Crystal record: Pb4Sn3Te7 (R3m)

Pb4Sn3Te7 was modelled from Pb4Sn3S7 (R3m; itself made from PbS by substitution) by replacing S by Te.

We optimised the atoms and lattice with plane-wave r2SCAN in VASP, keeping the symmetry. We then ran the hybrid HSE06 (VASP) on the result. For comparison we relaxed it with PBEsol (VASP) and the machine-learned potential SevenNet-0.

Computing times, on virtual CPUs of a shared AMD EPYC server
Method | k-points | One run
r2SCAN (VASP) | 6×6×6 | 3.5 min on 16 CPUs
PBEsol (VASP) | 6×6×6 | 3.6 min on 8 CPUs
SCAN (VASP) | 6×6×6 | 41 min on 2 CPUs
MS0 (VASP) | 6×6×6 | 7.7 min on 8 CPUs
HSE06 (VASP) | 3×3×3 | 16 min on 16 CPUs
SevenNet-0 | n/a | under 1 s on 1 CPU
One run is the wall time to compute the 14-atom cell from scratch, at fixed geometry with those k-points, plus any analysis of its bands, orbitals and charges, which differs between methods.

Spin-orbit coupling is left out of the properties listed below, though the crystal holds Pb and Te.

The crystal is trigonal (R3m). Its primitive cell in extended XYZ format, in Å:
14
Lattice="-4.5708 0 0 2.2854 -3.9584 0 2.2854 1.3195 26.1636" pbc="T T T"
Te 2.285 -1.319 24.261
Te 0 -2.639 20.647
Te 0 0 16.803
Te 2.285 -1.319 13.197
Te 0 -2.639 9.367
Te 0 0 5.543
Te -2.285 -1.319 1.71
Sn 0 -2.639 26.086
Sn 0 0 22.464
Sn 0 -2.639 15.008
Pb 2.285 -1.319 18.735
Pb 0 0 11.288
Pb -2.285 -1.319 7.469
Pb 0 -2.639 3.65

Sn has 6 Te at 3.19 to 3.21 Å.

At 0 K, SevenNet-0 finds no imaginary vibration in a supercell of 56 atoms.

Property | r2SCAN | HSE06 | PBEsol | SevenNet-0
Band gap (eV) | 0.63 | 0.75 | 0.28 | n/a
Formation energy (eV/atom) | −0.403 | n/a | −0.337 | −0.388
Volume per atom (Å³) | 33.81 | n/a | 32.45 | 34.27
Bulk modulus (GPa) | n/a | n/a | n/a | 39

In r2SCAN the gap is direct; the valence edge is mainly Te p and Sn s; the conduction edge is mainly Sn p, Te s and Pb p.